Relaxed structures: CdSe

A uniaxial stress strained CdSe along [1-100]. Positive strain is tensile. The atoms and the rest of the lattice relaxed, so that the only stress is the imposed one.

CdSe (P63mc), -1% uniaxial strain along [1-100], relaxed in r2SCAN (VASP):
{"group": "Cmc2_1", "cell": {"a": 4.365, "b": 7.447, "c": 7.1}, "sites": [["Cd", "4a", 0, 0.3339, 0.999], ["Se", "4a", 0, 0.3306, 0.6242]]}

CdSe (P63mc), -1% uniaxial strain along [1-100], relaxed in PBEsol (Quantum ESPRESSO):
{"group": "Cmc2_1", "cell": {"a": 4.325, "b": 7.379, "c": 7.035}, "sites": [["Cd", "4a", 0, 0.3338, 0.999], ["Se", "4a", 0, 0.3306, 0.6242]]}

CdSe (P63mc), -1% uniaxial strain along [1-100], relaxed in BEEF-vdW (VASP):
{"group": "Cmc2_1", "cell": {"a": 4.442, "b": 7.581, "c": 7.246}, "sites": [["Cd", "4a", 0, 0.3339, 0.9987], ["Se", "4a", 0, 0.3307, 0.6245]]}

CdSe (P63mc), +1% uniaxial strain along [1-100], relaxed in r2SCAN (VASP):
{"group": "Cmc2_1", "cell": {"a": 4.322, "b": 7.598, "c": 7.067}, "sites": [["Cd", "4a", 0, 0.3329, 0.5001], ["Se", "4a", 0, 0.3358, 0.1231]]}

CdSe (P63mc), +1% uniaxial strain along [1-100], relaxed in PBEsol (Quantum ESPRESSO):
{"group": "Cmc2_1", "cell": {"a": 4.283, "b": 7.528, "c": 7.003}, "sites": [["Cd", "4a", 0, 0.3329, 0.5001], ["Se", "4a", 0, 0.3358, 0.1231]]}

CdSe (P63mc), +1% uniaxial strain along [1-100], relaxed in BEEF-vdW (VASP):
{"group": "Cmc2_1", "cell": {"a": 4.401, "b": 7.734, "c": 7.215}, "sites": [["Cd", "4a", 0, 0.3328, 0.4997], ["Se", "4a", 0, 0.3358, 0.1235]]}

CdSe (P63mc), +2% uniaxial strain along [1-100], relaxed in r2SCAN (VASP):
{"group": "Cmc2_1", "cell": {"a": 4.302, "b": 7.673, "c": 7.048}, "sites": [["Cd", "4a", 0, 0.3326, 0.5006], ["Se", "4a", 0, 0.3381, 0.1226]]}

CdSe (P63mc), +2% uniaxial strain along [1-100], relaxed in PBEsol (Quantum ESPRESSO):
{"group": "Cmc2_1", "cell": {"a": 4.263, "b": 7.603, "c": 6.984}, "sites": [["Cd", "4a", 0, 0.3326, 0.5006], ["Se", "4a", 0, 0.3381, 0.1226]]}

CdSe (P63mc), +2% uniaxial strain along [1-100], relaxed in BEEF-vdW (VASP):
{"group": "Cmc2_1", "cell": {"a": 4.381, "b": 7.811, "c": 7.197}, "sites": [["Cd", "4a", 0, 0.3323, 0.5002], ["Se", "4a", 0, 0.3381, 0.123]]}

CdSe (P63mc), +2% uniaxial strain along [1-100], other dimensions held, relaxed in r2SCAN (VASP):
{"group": "Cmc2_1", "cell": {"a": 4.343, "b": 7.673, "c": 7.084}, "sites": [["Cd", "4a", 0, 0.3329, 0.5006], ["Se", "4a", 0, 0.3364, 0.1226]]}

CdSe (P63mc), +2% uniaxial strain along [1-100], other dimensions held, relaxed in PBEsol (Quantum ESPRESSO):
{"group": "Cmc2_1", "cell": {"a": 4.303, "b": 7.603, "c": 7.02}, "sites": [["Cd", "4a", 0, 0.3329, 0.5006], ["Se", "4a", 0, 0.3365, 0.1226]]}

CdSe (P63mc), +2% uniaxial strain along [1-100], other dimensions held, relaxed in BEEF-vdW (VASP):
{"group": "Cmc2_1", "cell": {"a": 4.421, "b": 7.811, "c": 7.231}, "sites": [["Cd", "4a", 0, 0.3325, 0.5001], ["Se", "4a", 0, 0.3366, 0.1231]]}
